Relaxed structures: SnS

In SnS, one S atom in 16 was replaced by As, Se or Br. All runs used one cell of 32 atoms, in which the atoms and the lattice relaxed.

As substituting for S in SnS (Pnma), 1 in 16, relaxed in r2SCAN:
32
Lattice="-0.0023 0 -9.0972 -0.0012 -7.8594 -4.5486 -11.3966 0 -0.0027" pbc="T T T"
Sn -4.367 -6.877 -12.008
S -1.751 -6.877 -11.415
S -9.735 -4.894 -11.324
Sn -7.161 -4.936 -10.858
Sn -1.387 -4.923 -9.703
S -7.441 -6.877 -9.121
S -3.959 -4.913 -9.127
S -7.426 -2.98 -9.075
S -3.936 -1.003 -9.143
Sn -10.017 -6.877 -8.51
Sn -10.025 -2.962 -8.521
Sn -4.321 -6.877 -7.416
Sn -4.318 -2.961 -7.404
S -1.736 -2.954 -6.854
S -1.742 -6.877 -6.84
S -9.656 -4.911 -6.79
S -9.734 -1 -6.775
Sn -7.16 -0.959 -6.309
Sn -7.082 -4.884 -6.185
Sn -1.386 -0.972 -5.154
Sn -1.36 -4.918 -5.121
S -3.935 -4.892 -4.594
S -3.958 -0.982 -4.579
S -7.425 -2.915 -4.526
As -7.253 -6.877 -4.357
Sn -9.958 -6.877 -3.983
Sn -10.024 -2.933 -3.973
Sn -4.317 -2.933 -2.856
S -1.735 -2.941 -2.305
S -9.655 -0.984 -2.242
Sn -7.081 -1.011 -1.637
Sn -1.359 -0.977 -0.573

As substituting for S in SnS (Pnma), 1 in 16, relaxed in PBEsol (doubtful: it relaxed to a cell whose proportions differ from the given one's by over 8%):
32
Lattice="0.0126 0 -8.4695 0.0063 -7.9273 -4.2348 -11.1714 0 0.0162" pbc="T T T"
Sn -4.239 -6.936 -11.081
S -1.604 -6.936 -10.693
S -9.566 -4.945 -10.448
Sn -6.961 -4.978 -10.151
Sn -1.34 -4.957 -8.931
Sn -1.289 -0.978 -8.912
S -3.943 -4.952 -8.567
S -3.896 -1.006 -8.579
S -7.218 -6.936 -8.367
S -7.217 -2.981 -8.358
Sn -9.831 -6.936 -8.012
Sn -9.836 -2.976 -8.012
Sn -4.248 -6.936 -6.796
Sn -4.246 -2.979 -6.796
S -1.633 -6.936 -6.446
S -1.631 -2.977 -6.448
S -9.54 -4.947 -6.246
S -9.572 -1.001 -6.213
Sn -6.935 -4.916 -5.867
Sn -6.967 -0.967 -5.916
Sn -1.296 -4.967 -4.677
Sn -1.346 -0.989 -4.696
S -3.903 -4.94 -4.344
S -3.949 -0.993 -4.333
S -7.224 -2.964 -4.123
As -7.036 -6.936 -4.031
Sn -9.753 -6.936 -3.772
Sn -9.843 -2.969 -3.778
Sn -4.252 -2.966 -2.562
S -1.637 -2.969 -2.213
S -9.546 -0.998 -2.011
Sn -6.942 -1.029 -1.632

Se substituting for S in SnS (Pnma), 1 in 16, relaxed in r2SCAN:
32
Lattice="0.0019 0 -9.141 0.001 -7.9305 -4.5705 -11.4035 0 0.0024" pbc="T T T"
Sn -10.078 -6.939 -13.04
Sn -4.297 -6.939 -12.048
S -1.719 -6.939 -11.459
S -9.683 -4.947 -11.354
Sn -7.101 -4.961 -10.805
Sn -1.379 -4.955 -9.746
S -3.95 -4.954 -9.179
S -3.941 -0.992 -9.19
S -7.446 -6.939 -9.092
S -7.456 -2.975 -9.1
Sn -10.019 -6.939 -8.532
Sn -10.031 -2.968 -8.528
Sn -4.308 -6.939 -7.469
Sn -4.3 -2.969 -7.471
S -1.737 -6.939 -6.903
S -1.73 -2.97 -6.897
S -9.667 -4.951 -6.825
S -9.684 -1.001 -6.784
Sn -7.092 -4.894 -6.296
Sn -7.102 -0.986 -6.235
Sn -1.377 -4.956 -5.191
Sn -1.38 -0.993 -5.175
S -3.942 -4.956 -4.619
S -3.951 -0.994 -4.609
Se -7.379 -6.939 -4.478
S -7.457 -2.972 -4.53
Sn -10.032 -2.98 -3.958
Sn -4.301 -2.979 -2.901
S -1.731 -2.978 -2.326
S -9.668 -0.997 -2.255
Sn -7.093 -1.054 -1.726
Sn -1.378 -0.992 -0.621

Se substituting for S in SnS (Pnma), 1 in 16, relaxed in PBEsol (doubtful: it relaxed to a cell whose proportions differ from the given one's by over 8%):
32
Lattice="-0.0025 0 -8.4887 -0.0013 -7.9911 -4.2444 -11.1506 0 -0.0033" pbc="T T T"
Sn -4.232 -6.992 -11.072
S -1.625 -6.992 -10.693
S -9.522 -4.988 -10.499
Sn -6.91 -4.991 -10.146
Sn -1.327 -1.002 -8.957
Sn -1.325 -4.994 -8.94
S -3.927 -4.99 -8.576
S -3.921 -0.999 -8.583
S -7.221 -6.992 -8.396
S -7.237 -2.986 -8.402
Sn -9.827 -6.992 -8.034
Sn -9.843 -2.99 -8.031
Sn -4.254 -6.992 -6.825
Sn -4.24 -2.99 -6.826
S -1.649 -6.992 -6.46
S -1.64 -2.991 -6.456
S -9.512 -4.988 -6.291
S -9.521 -1.005 -6.255
Sn -6.91 -4.934 -5.977
Sn -6.909 -1.002 -5.902
Sn -1.325 -4.991 -4.713
Sn -1.324 -0.999 -4.695
S -3.919 -4.994 -4.339
S -3.926 -1.003 -4.332
S -7.236 -3.007 -4.158
Se -7.163 -6.992 -4.128
Sn -9.841 -3.003 -3.787
Sn -9.889 -6.992 -3.737
Sn -4.239 -3.003 -2.582
S -1.639 -3.002 -2.212
S -9.511 -1.006 -2.047
Sn -6.909 -1.059 -1.733

Br substituting for S in SnS (Pnma), 1 in 16, relaxed in r2SCAN:
32
Lattice="0.0046 0 -9.2968 0.0023 -7.8368 -4.6484 -11.3845 0 0.0045" pbc="T T T"
Sn -10.422 -6.857 -13
Sn -4.222 -6.857 -12.289
S -1.589 -6.857 -11.642
S -9.695 -4.87 -11.455
Sn -7.091 -4.917 -10.964
Sn -1.342 -4.86 -9.881
S -3.928 -4.892 -9.388
S -3.923 -0.968 -9.386
S -7.403 -6.857 -9.168
S -7.416 -2.964 -9.204
Sn -9.98 -6.857 -8.622
Sn -10.023 -2.914 -8.63
Sn -4.268 -2.923 -7.655
Sn -4.316 -6.857 -7.643
S -1.717 -6.857 -7.07
S -1.693 -2.931 -7.035
S -9.656 -4.871 -6.909
S -9.697 -1.007 -6.806
Sn -7.084 -4.667 -6.563
Sn -7.094 -0.96 -6.315
Sn -1.372 -4.9 -5.342
Sn -1.344 -1.017 -5.232
S -3.925 -4.909 -4.737
S -3.931 -0.986 -4.74
Br -7.388 -6.857 -4.574
S -7.418 -2.913 -4.556
Sn -10.025 -2.964 -3.982
Sn -4.27 -2.955 -3.006
S -1.695 -2.947 -2.387
S -9.658 -1.006 -2.26
Sn -7.086 -1.211 -1.915
Sn -1.374 -0.977 -0.694

Br substituting for S in SnS (Pnma), 1 in 16, relaxed in PBEsol (doubtful: it relaxed to a cell whose proportions differ from the given one's by over 8%):
32
Lattice="-0.0412 0 -8.339 -0.0206 -7.9507 -4.1695 -11.4133 0 -0.052" pbc="T T T"
Sn -10.415 -6.957 -11.944
Sn -4.316 -6.957 -10.775
S -1.661 -6.957 -10.501
S -9.752 -4.969 -10.315
Sn -7.1 -4.957 -10.048
Sn -1.449 -1.019 -8.771
Sn -1.388 -4.965 -8.697
S -4.024 -4.967 -8.453
S -4.033 -0.99 -8.434
S -7.464 -2.982 -8.289
S -7.439 -6.957 -8.245
Sn -10.125 -2.967 -7.98
Sn -10.093 -6.957 -7.947
Sn -4.37 -6.957 -6.655
Sn -4.325 -2.963 -6.644
S -1.746 -6.957 -6.378
S -1.714 -2.969 -6.362
S -9.729 -4.942 -6.194
Sn -7.121 -4.81 -6.19
S -9.731 -0.994 -6.145
Sn -7.079 -1.006 -5.878
Sn -1.428 -4.944 -4.602
Sn -1.367 -0.998 -4.528
S -4.013 -4.973 -4.264
S -4.004 -0.996 -4.283
Br -7.401 -6.957 -4.144
S -7.444 -2.981 -4.119
Sn -10.104 -2.996 -3.811
Sn -4.305 -3 -2.474
S -1.694 -2.994 -2.193
Sn -7.1 -1.153 -2.021
S -9.709 -1.021 -2.024
